BaSr3F8 (C2/m)

The starting structure is that of SrF2 (Fm-3m), with 1/4 of the Sr replaced by Ba in one ordered arrangement.

Method
We optimised the atoms and lattice with plane-wave PBEsol in GPAW, keeping the symmetry. For comparison we relaxed it with the machine-learned potential SevenNet-l3i5+D3(BJ).

Computing times, on virtual CPUs of a shared server
Method | k-points | One run
PBEsol (GPAW) | 6×6×4 | 6.4 min on 4 CPUs
r2SCAN (Quantum ESPRESSO) | 6×6×4 | not given
SevenNet-l3i5+D3(BJ) | n/a | under 1 s on 1 CPU
One run is the wall time to compute the 12-atom cell from scratch, at fixed geometry with those k-points, plus any analysis of its bands, orbitals and charges, which differs between methods.

Structure
The crystal is monoclinic (C2/m). Its primitive cell in POSCAR format:
BaSr3F8
1.0
6.8743 -2.0724 0.0093
6.8743 2.0724 0.0093
-1.2403 0 7.0893
F Sr Ba
8 3 1
Direct
0.6881 0.6881 0.5635
0.5672 0.5672 0.2025
0.1943 0.1943 0.065
0.0652 0.0652 0.6763
0.9348 0.9348 0.3237
0.8057 0.8057 0.935
0.4328 0.4328 0.7975
0.3119 0.3119 0.4365
0.5 0.5 0.5
0.2484 0.2484 0.7456
0.7516 0.7516 0.2544
0 0 0

Ba has 8 F at 2.61 to 2.64 Å; Sr has 8 F at 2.47 to 2.55 Å.

Properties
Formation energy (eV/atom): PBEsol gives −3.910, SevenNet-l3i5+D3(BJ) gives −4.031
Bulk modulus (GPa): PBEsol gives 70, SevenNet-l3i5+D3(BJ) gives 69
Shear modulus (GPa): PBEsol gives 31, SevenNet-l3i5+D3(BJ) gives 30

Stability
At 0 K, PBEsol finds no imaginary vibration at the zone centre.